Relaxed structures from a DFT study of interstitial As in BaTiO3 (R3m)

They can include metastable forms and reference structures, such as a clean host or a free molecule. Learned potentials proposed many of the starting structures, and made any amorphous part.

A periodic cell (AsBa12O36Ti12, charge -1), relaxed in r2SCAN:
61
Lattice="-5.6797 6.5584 -4.6628 2.8399 8.198 4.6628 5.6797 6.5584 -4.6628" pbc="T T T"
Ba 0.001 9.843 -6.981
O 1.39 12.221 -7.035
O -1.428 12.266 -6.962
O 0.145 14.608 -7.029
O 2.802 9.777 -6.933
Ti -0.028 13.166 -5.867
Ti -2.736 8.231 -5.848
Ti 2.895 8.272 -5.752
O -4.21 8.892 -4.759
Ba 2.704 11.592 -4.832
O 4.269 8.935 -4.702
O -1.482 8.982 -4.673
Ba -2.751 11.492 -4.656
O 1.384 13.871 -4.666
Ba 2.826 21.27 -4.666
O 2.824 6.534 -4.627
Ba -0.007 6.66 -4.612
O 1.44 9.035 -4.578
O -0.027 11.412 -4.621
O 4.218 13.895 -4.575
Ba 0.105 16.258 -4.55
O 2.82 16.336 -4.61
Ti 6.006 9.768 -3.584
Ti -2.843 4.999 -3.485
Ti 2.919 14.77 -3.456
Ti 0.086 9.883 -3.412
As 4.041 10.422 -2.582
O -4.246 10.57 -2.367
Ba 5.771 13.256 -2.374
O -1.45 15.504 -2.35
Ba -0.025 3.265 -2.263
O -1.46 5.72 -2.312
Ba 2.707 7.95 -2.277
Ba -2.762 8.175 -2.281
O -0.034 8.195 -2.296
O -1.505 10.636 -2.286
O -2.864 13.04 -2.285
Ba -0.028 13.135 -2.344
O 1.413 15.546 -2.284
O 4.206 15.55 -2.311
O -0.002 17.979 -2.311
O 1.417 5.77 -2.172
O 1.211 10.702 -2.233
O 2.75 13.146 -2.215
O 4.618 11.398 -1.243
Ti -2.772 11.508 -1.169
Ti 0.066 6.481 -1.106
Ti 2.755 11.672 -0.996
O 0.131 4.895 -0.053
O 1.387 7.393 0.037
O 4.246 7.379 -0.026
Ba -0.025 9.833 0.043
O -1.492 12.251 0.007
O 7.001 12.269 0.027
O -0.013 14.693 0.031
O 2.786 9.841 0.103
O 1.292 12.282 0.09
O 3.989 12.604 0.451
Ti 5.651 13.085 1.119
Ti 2.85 8.315 1.166
O 1.424 9.011 2.358

A periodic cell (AsBa12O36Ti12, charge +3), relaxed in r2SCAN:
61
Lattice="-5.6797 6.5584 -4.6628 2.8399 8.198 4.6628 5.6797 6.5584 -4.6628" pbc="T T T"
Ba 0.074 9.822 -6.853
O 2.834 9.868 -6.943
O 1.384 12.306 -6.867
Ti 0.124 13.188 -5.755
Ti -2.86 8.151 -5.618
O -4.253 9.028 -4.656
O 4.204 8.973 -4.661
Ba -5.625 6.598 -4.596
O -2.86 6.601 -4.601
Ba -0.019 6.593 -4.617
O -1.491 9.06 -4.604
O 1.352 9.055 -4.581
O -0.114 11.448 -4.552
Ba 2.843 11.497 -4.635
O 1.375 13.943 -4.621
Ba -0.008 16.345 -4.64
O 2.813 16.418 -4.511
Ba -2.928 11.546 -3.686
Ti 0.051 9.861 -3.53
Ti 5.652 9.868 -3.467
Ti -2.71 4.891 -3.39
Ti 2.804 14.777 -3.273
O 1.574 5.629 -2.498
O 4.203 5.653 -2.55
Ba 5.649 13.159 -2.487
O 4.159 10.636 -2.359
Ba 0.018 3.286 -2.322
O -1.408 5.706 -2.31
O 0.009 8.112 -2.29
O 5.586 8.082 -2.266
Ba 2.836 8.199 -2.318
O 1.383 10.667 -2.301
O 2.811 13.145 -2.34
O 1.433 15.577 -2.251
O 4.227 15.571 -2.33
Ba -2.839 8.191 -2.23
O 6.862 10.435 -2.2
Ba 0.032 13.134 -2.239
O -1.38 10.616 -2.017
As 2.937 4.856 -1.651
Ti 2.815 11.359 -1.229
Ti 5.813 16.444 -1.213
Ti -0.037 6.684 -1.064
Ti -2.648 11.376 -0.801
O 4.235 12.308 -0.176
O 7.099 12.287 -0.195
O 5.656 14.769 -0.158
O 1.409 7.312 -0.017
O -1.397 7.359 -0.012
O 2.836 9.914 -0.019
O 0.024 4.84 0.05
O 4.197 7.377 0.075
Ba 0.088 9.807 0.058
O 1.364 12.342 0.071
O -1.448 12.304 0.173
Ti 5.671 13.11 0.546
Ti 2.993 8.232 1.261
O 5.726 11.543 2.124
O 1.396 9.122 2.336
O 4.297 9.127 2.341
O 2.892 6.863 2.5

A periodic cell (AsBa12O36Ti12, charge +5), relaxed in r2SCAN:
61
Lattice="-5.6797 6.5584 -4.6628 2.8399 8.198 4.6628 5.6797 6.5584 -4.6628" pbc="T T T"
O -1.409 12.25 -6.959
O -2.841 9.754 -6.911
O 2.85 9.842 -6.921
O 1.421 12.272 -6.935
O -0.005 14.674 -6.858
Ti 2.828 8.321 -5.907
Ti 0.073 13.106 -5.868
Ti -2.828 8.234 -5.835
O 2.845 6.478 -4.578
O -4.259 9.026 -4.553
O -1.402 8.998 -4.593
O 1.417 9.023 -4.623
O 4.261 9.043 -4.573
O -0.009 11.413 -4.604
Ba -2.842 11.502 -4.614
Ba 2.849 11.508 -4.632
O 1.45 13.837 -4.575
O -1.479 13.851 -4.552
O 2.78 16.333 -4.578
O -2.842 6.503 -4.543
Ba -0.014 15.876 -4.288
Ti 5.681 9.814 -3.689
Ti 0.005 9.826 -3.645
Ti 2.847 14.812 -3.524
Ti -2.829 5.048 -3.444
Ti 2.84 5.13 -3.328
Ba 5.689 13.581 -2.653
O -1.412 5.747 -2.286
O 1.412 5.713 -2.306
Ba -2.854 8.231 -2.295
O 0.013 8.16 -2.292
Ba 2.857 8.248 -2.295
O -1.475 10.649 -2.271
O 1.476 10.654 -2.274
Ba -0.006 13.078 -2.289
O 4.265 15.644 -2.307
Ba 2.823 18.013 -2.326
O -2.905 13.057 -2.233
O 2.907 13.057 -2.247
O -1.403 15.535 -2.182
O 1.426 15.511 -2.218
O 4.443 10.732 -2.1
O 6.92 10.729 -2.098
Ti -0.054 6.659 -1.258
Ti -2.63 11.555 -1.176
Ti 2.631 11.551 -1.176
As 5.682 11.461 -1.091
O 4.446 12.161 -0.064
O 6.917 12.154 -0.061
O -1.432 7.419 -0.022
O 1.449 7.432 -0.011
Ba 0.004 9.897 -0.022
Ba 2.86 14.784 -0.024
O 0.007 4.881 0.102
O 2.899 9.797 0.078
O -1.458 12.291 0.062
O 1.457 12.297 0.055
Ti 2.824 8.228 1.094
Ba 2.856 11.462 2.319
O 1.408 9.1 2.38
Ba 2.823 8.212 4.643

A periodic cell (AsBa12O36Ti12, atomic moments summing to 0.7 μB), relaxed in r2SCAN:
61
Lattice="-5.6797 6.5584 -4.6628 2.8399 8.198 4.6628 5.6797 6.5584 -4.6628" pbc="T T T"
O -2.829 9.782 -6.954
Ba 0.012 9.859 -6.978
O -1.429 12.278 -6.96
O 1.375 12.273 -7.039
O 0.071 14.701 -7.012
O 2.787 9.783 -6.931
Ti -0.048 13.187 -5.853
Ti -2.703 8.234 -5.846
Ti 2.892 8.287 -5.754
Ba 2.665 11.628 -4.87
O -4.197 8.888 -4.744
O 4.274 8.915 -4.737
O -1.464 8.979 -4.663
Ba -2.746 11.498 -4.652
O 1.365 13.894 -4.673
Ba 2.824 21.282 -4.662
O 2.817 6.526 -4.606
Ba 0.006 6.642 -4.602
O 1.447 9.042 -4.561
O -0.032 11.43 -4.624
O 4.211 13.891 -4.574
O 2.832 16.336 -4.596
Ba 0.116 16.283 -4.533
Ti 6.066 9.767 -3.584
Ti -2.843 5.015 -3.491
Ti 2.93 14.785 -3.459
Ti 0.089 9.888 -3.417
As 3.983 10.367 -2.666
O -4.21 10.569 -2.363
Ba -0.022 3.279 -2.263
O -1.475 5.717 -2.308
Ba 2.683 7.919 -2.253
Ba -2.756 8.177 -2.272
O -0.038 8.174 -2.273
O -1.494 10.638 -2.283
O -2.853 13.05 -2.281
Ba -0.02 13.142 -2.343
Ba 5.783 13.267 -2.347
O 1.422 15.541 -2.271
O 4.205 15.537 -2.305
O 1.372 5.736 -2.151
O 1.2 10.7 -2.228
O 2.763 13.101 -2.224
O 4.61 11.309 -1.362
Ti -2.746 11.514 -1.176
Ti 0.049 6.506 -1.093
Ti 2.75 11.668 -0.993
O 0.059 4.865 0.036
O 1.368 7.366 0.039
O 4.24 7.376 -0.024
Ba -0.015 9.838 0.05
O -1.482 12.259 0.01
O 6.999 12.267 0.029
O -0.009 14.697 0.031
O 2.798 9.829 0.058
O 1.314 12.29 0.098
O 4.037 12.542 0.393
Ti 5.671 13.075 1.107
Ti 2.861 8.326 1.185
O 1.43 9.016 2.337
O 4.23 8.959 2.304

A periodic cell (AsBa12O36Ti12, charge +2, atomic moments summing to 0.8 μB), relaxed in r2SCAN:
61
Lattice="-5.6797 6.5584 -4.6628 2.8399 8.198 4.6628 5.6797 6.5584 -4.6628" pbc="T T T"
O 1.426 12.32 -7.088
O -2.83 9.766 -6.907
O 2.864 9.813 -6.915
Ba 0.038 9.883 -6.94
O -1.389 12.176 -6.923
O -0.035 14.71 -6.915
O 1.418 17.191 -6.944
Ti 2.854 8.333 -5.791
Ti 0.001 13.241 -5.753
Ba 2.853 12.005 -5.07
O -2.805 6.543 -4.631
Ba 0.05 6.633 -4.606
Ba 5.657 6.596 -4.601
O -4.26 9.03 -4.573
O -1.382 9.034 -4.573
O 1.45 8.969 -4.624
O 4.267 8.969 -4.624
O 0.094 11.422 -4.572
Ba -2.826 11.461 -4.599
O -1.349 13.849 -4.571
O 1.389 14.011 -4.648
O 4.286 14.032 -4.6
Ba -0.009 16.393 -4.624
O 2.864 16.399 -4.579
O 1.44 18.806 -4.613
O 2.85 6.446 -4.524
Ti 2.919 4.914 -3.49
Ti -0.12 9.886 -3.524
Ti 5.834 9.876 -3.52
Ti 2.939 14.908 -3.464
As 2.86 10.06 -3.194
O -1.336 5.818 -2.356
Ba -2.824 8.271 -2.322
O -1.378 10.634 -2.295
Ba 0.035 13.129 -2.33
Ba 5.669 13.135 -2.3
O 1.433 15.595 -2.268
O 4.264 15.58 -2.288
Ba -0.003 3.31 -2.248
O 1.393 5.652 -2.202
O 0.085 8.165 -2.23
O -2.818 13.051 -2.217
O 2.858 13.098 -2.21
O -1.39 15.553 -2.226
O 1.474 10.669 -2.128
O 4.246 10.661 -2.128
Ba 2.858 7.701 -1.969
Ti 0.013 16.376 -1.271
Ti 0.014 6.604 -1.215
Ti -2.837 11.567 -1.122
Ti 2.855 11.718 -0.962
Ba 0.034 9.857 0.04
O -1.383 12.292 0.019
O -0.052 4.864 0.117
O 1.445 12.324 0.099
O 4.264 12.287 0.125
O 1.438 7.329 0.156
O 2.854 9.766 0.163
Ti -0.06 13.22 1.073
Ti 2.747 8.281 1.255
O 1.43 8.976 2.414

A periodic cell (AsBa12O36Ti12, charge +4, atomic moments summing to 0.8 μB), relaxed in r2SCAN:
61
Lattice="-5.6797 6.5584 -4.6628 2.8399 8.198 4.6628 5.6797 6.5584 -4.6628" pbc="T T T"
Ba 0.013 13.116 -9.296
O 1.312 12.346 -7.052
O -2.823 9.815 -6.868
O 1.518 17.248 -6.87
Ti -0.157 13.121 -5.859
Ba 2.278 11.192 -5.088
O -2.83 6.522 -4.605
O 1.288 8.958 -4.574
O -0.158 11.453 -4.607
O 1.505 13.928 -4.568
O -1.382 13.999 -4.607
O 2.903 16.352 -4.595
O 2.862 6.576 -4.527
O -1.459 8.987 -4.548
O 4.288 9.13 -4.531
O 1.433 18.888 -4.491
O 4.356 13.798 -4.382
Ti -0.137 9.763 -3.561
Ti 5.704 9.67 -3.49
As 4.126 12.219 -3.511
Ti 2.697 14.868 -3.503
Ba 2.767 18.019 -2.361
Ba -0.045 3.289 -2.275
Ba -2.874 8.144 -2.285
Ba 2.782 8.238 -2.344
O 4.386 10.911 -2.286
O -2.709 13.127 -2.263
Ba 0.02 13.092 -2.346
O 3.095 13.089 -2.303
O -1.36 15.617 -2.251
O 1.45 15.554 -2.277
O 5.672 17.936 -2.344
O -1.408 5.746 -2.197
O 1.388 5.745 -2.194
O 4.228 5.815 -2.212
O -0.05 8.188 -2.214
O 5.64 8.26 -2.243
O -1.398 10.638 -2.24
O 1.525 10.718 -2.242
O 4.318 15.56 -2.239
Ba 6.105 13.294 -1.988
Ti 0.002 6.566 -1.309
Ti 5.652 16.349 -1.256
Ti -2.755 11.412 -1.231
Ti -0.066 16.424 -1.218
Ti 2.697 11.403 -1.001
Ba 2.796 4.926 0.044
Ba 5.68 9.898 0.021
O -1.368 12.289 0.049
O 1.442 12.323 0.036
Ba 2.851 14.744 0.003
O 1.395 2.487 0.075
O 1.52 7.444 0.124
Ba 0.003 9.794 0.056
O 2.902 9.875 0.052
O 4.305 12.342 0.143
O -0.056 5.069 0.292
Ti -0.084 13.156 1.048
Ti 2.882 8.154 1.132
Ti 5.656 13.114 1.149
O 1.469 9.076 2.438

A periodic cell (AsBa12O36Ti12, charge +3), relaxed in r2SCAN:
61
Lattice="-5.6797 6.5584 -4.6628 2.8399 8.198 4.6628 5.6797 6.5584 -4.6628" pbc="T T T"
O -2.629 9.815 -6.972
Ba 0.074 9.842 -6.982
O 1.325 12.357 -6.933
O 2.848 9.988 -6.74
Ti -0.06 13.021 -5.908
Ba 0.095 16.334 -4.721
O -2.779 6.548 -4.559
O 2.909 6.622 -4.61
O -1.449 8.988 -4.567
O 4.123 9.258 -4.616
O -0.102 11.475 -4.627
O -1.456 13.881 -4.638
O 1.406 14.019 -4.575
O 4.22 14.017 -4.558
O 2.827 16.421 -4.594
O 1.486 18.919 -4.635
O 1.311 9.037 -4.544
Ba 2.497 11.668 -4.443
Ti 2.875 14.806 -3.589
Ti -0.037 9.76 -3.548
Ti 5.786 9.76 -3.4
Ba 2.838 8.215 -2.358
Ba 5.672 13.101 -2.35
O 4.246 5.782 -2.312
Ba -2.834 8.151 -2.289
O -0.049 8.177 -2.254
O 5.626 8.229 -2.334
O -1.468 10.661 -2.256
O 7.08 10.661 -2.319
O -2.837 13.072 -2.295
Ba 0.008 13.102 -2.327
O -1.267 15.423 -2.278
O 4.298 15.628 -2.256
O 1.313 5.735 -2.232
O 1.394 10.677 -2.233
O 4.207 10.682 -2.241
O 2.82 13.099 -2.22
O 1.488 15.575 -2.203
O -1.56 5.673 -2.062
As -1.157 3.972 -1.291
Ti 2.843 11.472 -1.299
Ti 0.107 6.635 -1.182
Ti -2.764 11.482 -1.236
Ti 0.169 16.306 -1.198
Ti 5.694 16.25 -1.202
Ba 2.815 4.848 -0.051
O 1.315 2.515 0.028
O 2.824 9.63 -0.041
Ba 0.045 9.853 0.031
O 4.445 12.394 -0.047
Ba 2.905 14.684 0.049
Ba -2.779 14.794 -0.045
O -0.269 4.938 0.056
O 1.397 7.3 0.062
O -1.371 12.302 0.054
O 1.428 12.301 0.169
Ti 2.905 8.064 1.057
Ti 0.006 13.114 1.054
Ti 5.845 13.083 1.054
Ba 3.487 11.097 1.814
O 1.408 9.09 2.407

A periodic cell (AsBa12O36Ti12, charge +2, atomic moments summing to 0.8 μB), relaxed in r2SCAN:
61
Lattice="-5.6797 6.5584 -4.6628 2.8399 8.198 4.6628 5.6797 6.5584 -4.6628" pbc="T T T"
O 1.39 12.292 -6.932
O -0.005 14.722 -6.914
O 1.403 17.203 -6.857
As -1.377 10.669 -5.9
Ti 0.159 13.176 -5.865
Ba 2.847 11.409 -4.705
O 2.868 16.252 -4.662
O 2.868 6.519 -4.613
O -2.797 6.551 -4.625
O 4.261 8.941 -4.576
O -1.399 9.014 -4.593
O 1.401 9.006 -4.606
O -0.016 11.449 -4.585
O 1.423 13.887 -4.632
O 4.228 13.878 -4.648
Ba 0.049 16.383 -4.647
O 1.428 18.839 -4.536
Ti 5.658 9.758 -3.562
Ti 2.938 14.647 -3.588
Ti 0.103 9.748 -3.51
Ba 3.381 17.704 -2.688
Ba -2.817 8.218 -2.368
Ba -0.002 13.062 -2.365
O -2.67 3.207 -2.272
Ba 0.066 3.274 -2.325
O 2.805 3.275 -2.26
O -1.412 5.752 -2.32
O 1.356 5.758 -2.253
Ba 2.861 8.134 -2.299
O -0.01 8.18 -2.295
O 1.435 10.619 -2.28
O 4.219 10.624 -2.257
O -1.464 10.662 -2.264
O 2.839 13.049 -2.316
Ba 5.675 13.088 -2.328
O 4.36 15.426 -2.319
O -1.383 15.574 -2.255
O 1.404 15.574 -2.278
O 4.215 5.755 -2.249
O -2.845 13.09 -2.181
Ti -0.032 6.531 -1.293
Ti 2.882 11.439 -1.274
Ti -2.805 11.439 -1.241
Ti 0.032 16.241 -1.23
Ti 5.853 16.316 -1.202
Ba 2.894 14.75 -0.058
Ba 0.079 9.793 -0.046
O -1.28 12.315 0
O 1.46 12.325 0.037
O 4.299 12.302 0.023
Ba -2.783 14.68 0.033
O 1.36 2.471 0.105
O -0.119 4.855 0.065
O 4.218 7.401 0.098
O 1.398 7.471 0.083
O 2.859 9.843 0.083
Ba 2.4 5.154 0.346
Ti 0.136 13.095 1.048
Ti 5.687 13.087 1.011
Ti 2.889 8.247 1.082
O 1.474 8.996 2.437

A periodic cell (AsBa12O36Ti12, charge +1), relaxed in r2SCAN:
61
Lattice="-5.6797 6.5584 -4.6628 2.8399 8.198 4.6628 5.6797 6.5584 -4.6628" pbc="T T T"
O 1.396 12.345 -6.975
O 2.857 9.861 -6.918
O -1.378 12.337 -6.943
O -0.015 14.763 -6.942
O 1.421 17.246 -6.924
Ti 0 13.05 -5.917
Ti -2.904 8.329 -5.823
Ba 5.654 6.56 -4.659
O -1.421 9.037 -4.694
O -0.007 11.539 -4.663
Ba 2.781 11.463 -4.679
O 1.423 13.979 -4.688
O 2.84 16.404 -4.689
O 2.775 6.552 -4.571
O -4.261 9.003 -4.633
O 1.364 9.039 -4.614
O 4.26 9.027 -4.555
Ba -2.792 11.476 -4.621
O 1.4 18.873 -4.583
O 4.176 13.983 -4.506
Ti 2.669 14.886 -3.678
Ti 0.016 9.85 -3.623
Ti 5.583 9.735 -3.425
As 0.108 6.726 -2.558
O 1.355 15.603 -2.47
Ba -2.892 8.243 -2.373
O 2.83 12.966 -2.384
Ba -0.036 13.127 -2.379
O 4.329 15.676 -2.369
Ba 2.83 18.079 -2.401
Ba -0.029 3.296 -2.321
O -1.471 5.741 -2.291
Ba 2.853 8.2 -2.29
O 4.235 10.599 -2.252
O 1.432 10.67 -2.319
O -1.493 10.826 -2.33
O 0.02 17.966 -2.29
O -0.239 8.608 -2.239
O 1.605 5.469 -2.15
Ba 5.687 13.123 -2.071
Ti -2.854 11.522 -1.282
Ti 2.778 11.457 -1.263
Ti 5.68 16.443 -1.281
Ba 2.792 14.733 -0.605
Ti -0.007 6.535 -0.309
Ba -0.012 9.928 0.013
Ba 5.634 9.889 -0.001
O 1.395 12.32 0.002
O 0.022 14.74 0.007
O 4.212 7.432 0.076
O 2.806 9.83 0.08
O -1.403 12.329 0.05
O 4.249 12.321 0.051
O -0.02 4.801 0.196
O 1.444 7.446 0.208
Ti -0.007 13.164 1.011
Ti 5.631 13.142 1.097
Ti 2.956 8.281 1.196
O 2.801 6.612 2.419
O 4.241 9.041 2.392
O 1.402 9.077 2.449

A periodic cell (AsBa12O36Ti12, atomic moments summing to 0.7 μB), relaxed in r2SCAN:
61
Lattice="-5.6797 6.5584 -4.6628 2.8399 8.198 4.6628 5.6797 6.5584 -4.6628" pbc="T T T"
O 2.854 9.802 -6.908
O -1.614 11.847 -6.894
O 0.251 15.124 -6.874
O 1.503 12.249 -6.756
Ti 0.316 12.957 -5.419
Ba -0.001 6.564 -4.652
O -1.453 9.045 -4.606
O 4.261 9.035 -4.636
O 1.334 9.056 -4.579
Ba 2.934 11.428 -4.595
O -1.351 13.913 -4.574
O 4.261 13.974 -4.572
Ba 0.03 16.424 -4.646
O 2.856 16.404 -4.605
O -2.832 6.525 -4.545
O -0.016 11.417 -4.468
O 1.518 13.975 -4.461
Ti 5.732 9.808 -3.577
Ti -0.096 9.756 -3.515
Ti 2.987 14.822 -3.484
As 4.785 6.995 -2.604
O -2.787 13.063 -2.357
Ba 5.728 13.133 -2.359
O -1.339 15.567 -2.358
O 1.361 5.796 -2.299
Ba -2.822 8.161 -2.317
O -0.097 8.216 -2.272
Ba 2.465 8.449 -2.276
O 4.226 10.718 -2.28
O -4.192 10.752 -2.324
O 4.278 15.593 -2.291
O -0.06 17.937 -2.316
Ba 2.9 18.022 -2.336
O -1.397 5.742 -2.229
O -1.434 10.646 -2.25
O 1.421 10.771 -2.209
Ba 0.06 13.111 -2.211
O 2.889 13.144 -2.219
O 1.445 15.613 -2.229
Ti -2.848 11.427 -1.258
Ti 0.05 16.434 -1.283
Ti 0 6.475 -1.207
Ti 2.895 11.534 -1.23
Ti 5.792 16.392 -1.174
Ba -2.63 14.646 -0.391
O 1.383 2.483 0.013
Ba 2.816 4.921 0.003
O 0.017 4.965 0.034
O 1.467 7.402 0.031
Ba 0.025 9.871 0.034
O 7.079 12.324 -0.017
O 5.636 14.744 -0.001
O 2.871 9.806 0.057
O -1.373 12.313 0.098
O 1.418 12.329 0.128
O 4.253 12.281 0.059
Ti 2.922 8.171 1.015
Ti 5.688 13.119 1.019
Ti 0.02 13.101 1.153
Ba 2.863 11.464 2.299
O 1.408 9.037 2.379

A periodic cell (AsBa26O78Ti26, charge -1), relaxed in r2SCAN:
131
Lattice="-2.8399 11.4772 -4.6628 -8.5196 -1.6396 -9.3255 -5.6797 6.5584 9.3255" pbc="T T T"
Ba -11.32 9.851 -13.929
O -9.883 4.136 -11.56
O -9.891 8.963 -11.51
Ti -11.271 9.861 -10.526
O -8.3 3.286 -9.362
Ba -8.482 8.229 -9.267
O -9.936 5.752 -9.178
O -11.32 8.173 -9.165
O -9.863 10.642 -9.185
O -12.775 10.708 -9.216
O -7.081 10.694 -9.183
O -14.227 13.154 -9.115
Ti -8.164 1.718 -8.285
Ti -11.331 6.584 -8.186
Ti -8.417 11.511 -8.127
As -10.118 2.215 -7.151
O -7.028 2.454 -6.978
Ba -8.417 5.084 -7.012
Ba -11.322 9.889 -6.954
O -8.326 -0.138 -6.913
O -5.657 4.908 -6.856
O -12.791 7.448 -6.862
O -9.878 7.443 -6.857
O -7.074 7.446 -6.868
O -8.475 9.855 -6.85
Ba -5.651 9.884 -6.925
O -12.75 12.313 -6.865
O -11.41 4.998 -6.79
O -9.922 12.327 -6.845
O -9.548 3.242 -5.825
Ti -5.6 3.336 -5.813
Ti -8.498 8.245 -5.839
Ti -11.278 13.198 -5.791
Ti -11.414 3.526 -5.608
Ba -5.678 6.572 -4.617
Ba -11.36 6.708 -4.604
Ba -14.158 11.523 -4.626
Ba -8.478 11.535 -4.614
O -9.935 13.95 -4.568
Ba -8.381 1.538 -4.479
O -5.653 1.642 -4.542
O -7.166 4.138 -4.534
O -4.254 4.131 -4.549
O -8.496 6.601 -4.53
O -7.048 9.047 -4.532
O -4.262 9.021 -4.522
O -12.744 9.089 -4.532
O -9.919 9.089 -4.544
O -5.655 11.443 -4.527
O -11.316 11.481 -4.535
O -15.588 13.951 -4.507
O -12.771 13.951 -4.516
O -10.187 4.475 -4.124
Ti -8.55 4.984 -3.49
Ti -2.802 4.964 -3.542
Ti -5.639 9.809 -3.532
Ti -11.333 9.907 -3.531
Ti -14.174 14.783 -3.485
Ba -5.663 3.301 -2.265
Ba -14.159 8.234 -2.318
Ba -8.498 8.243 -2.283
Ba -2.802 8.228 -2.278
O -12.737 10.727 -2.262
Ba -11.312 13.17 -2.293
O -4.233 0.844 -2.224
Ba -11.351 3.285 -2.169
O -8.502 3.282 -2.191
O -2.832 3.281 -2.221
O -12.691 5.763 -2.229
O -7.054 5.796 -2.191
O -4.292 5.798 -2.249
O -11.314 8.213 -2.209
O -5.664 8.209 -2.204
O -7.144 10.627 -2.175
O -4.194 10.647 -2.195
O -9.905 10.703 -2.193
Ba -5.768 12.853 -2.232
O -14.148 13.103 -2.192
O -8.502 13.092 -2.197
O -12.734 15.611 -2.178
O -9.819 5.862 -2.053
Ti -11.312 6.583 -1.224
Ti -5.694 6.593 -1.208
Ti -14.12 11.483 -1.218
Ti -8.507 11.498 -1.173
Ti -2.741 1.743 -1.104
Ba -2.887 5.06 -0.124
O -1.344 2.431 -0.014
O -12.651 7.3 0.028
Ba -11.245 9.903 0.027
O -4.209 2.51 0.148
Ba -8.48 4.934 0.079
O -5.666 4.927 0.103
O -7.083 7.43 0.135
O -4.214 7.429 0.132
Ba -5.638 9.869 0.055
O -9.922 12.34 0.141
O -7.057 12.331 0.137
O -12.692 12.358 0.102
O -11.313 14.77 0.143
Ba -8.49 14.78 0.066
O -11.315 4.885 0.157
O -9.871 7.457 0.194
O -8.488 9.853 0.156
Ti -8.484 8.227 1.142
Ti -11.311 13.183 1.134
Ti -5.614 13.196 1.144
Ti -5.555 3.382 1.222
Ba -11.276 6.554 2.411
Ba -5.669 6.615 2.382
Ba -8.476 11.521 2.369
O -7.141 4.132 2.457
O -4.44 4.17 2.464
O -8.481 6.571 2.48
O -9.933 9.078 2.497
O -7.055 9.07 2.48
O -5.665 11.48 2.471
O -9.905 13.963 2.466
O -7.121 13.966 2.49
O -8.516 16.385 2.492
Ti -5.657 9.895 3.445
Ti -8.468 4.956 3.48
Ti -8.494 14.783 3.47
Ba -8.497 8.234 4.738
O -7.078 5.777 4.797
O -4.348 5.768 4.836
O -5.67 8.2 4.808
O -7.119 10.701 4.794
O -8.51 13.102 4.794
Ti -5.718 6.633 5.839
O -7.083 7.394 7.1
